Trigonal Ti5CrSe6 from first principles

This crystal was modelled from TiSe (P63/mmc) by replacing 16.7% of the Ti by Cr in an ordered pattern.

We optimised the atoms and lattice with plane-wave PBEsol, keeping the symmetry. For comparison we relaxed it with the machine-learned potential MACE-MPA-0.

Computing times, on virtual CPUs of a shared AMD EPYC server
Method | k-points | One run
PBEsol | 7×7×5 | 68 s on 1 CPU
r2SCAN | 7×7×5 | 95 s on 1 CPU
MACE-MPA-0 | n/a | under 1 s on 1 CPU
PBEsol+DMFT (w2dynamics) | 6×6×6 | not given
One run is the wall time to compute the 12-atom cell from scratch, at fixed geometry with those k-points, plus any analysis of its bands, orbitals and charges, which differs between methods. DMFT's k-points and times are for primitive cells, which can have fewer atoms, and one run covers its bands and all the iterations of its loop.

A machine-learned potential finds that this structure, once disturbed, distorts and gains at least 26 meV per atom. The density of states is a broadened average over interpolated bands, and can be 20% or more from the value at the Fermi level itself. Bulk Ti5CrSe6 was computed with parallel spins. At its relaxed geometry under PBEsol, the lower of two antiparallel starts ends within 15 meV per magnetic atom, so the true order is left open.

Property | Method and value
Formation energy (eV/atom) | PBEsol gives −1.014, MACE-MPA-0 gives −0.939
Spin moment per atom (μB) | PBEsol gives 0.14
Volume per atom (Å³) | PBEsol gives 16.50, MACE-MPA-0 gives 17.49
Bulk modulus (GPa) | PBEsol gives 96, MACE-MPA-0 gives 93
Density of states within 0.4 eV of E_F (states/eV per atom) | PBEsol gives 0.78
Shear modulus (GPa) | PBEsol gives 72, MACE-MPA-0 gives 55
Debye temperature from elasticity (K) | PBEsol gives 432, MACE-MPA-0 gives 385

It has no band gap in PBEsol, and the states at the Fermi level are mainly Ti d. The hybrid HSE06 in a DFT program has no result, as its electronic state failed the program's own checks. Dynamical mean-field theory (PBEsol+DMFT in w2dynamics; U = 4.5 eV and J = 0.7 eV on Cr d; U = 3.7 eV and J = 0.57 eV on Ti d; a static U of 3 eV on Se p) describes the paramagnet at 600 K. Such results depend on U and J, and some true Mott insulators stay metals. The paramagnet is a metal whose carriers scatter off the localised d electrons of Cr, so no mass enhancement is given. It has unscreened d moments of up to 3.7 μB.

At 0 K, PBEsol finds no imaginary vibration at the zone centre.

Trigonal, P-31m (No. 162), with a = 5.871 Å, c = 6.634 Å
Cr 1a (0, 0, 0)
Ti 2c (1/3, 2/3, 0), 1b (0, 0, 1/2), 2d (1/3, 2/3, 1/2)
Se 6k (0, 0.3323, 0.249)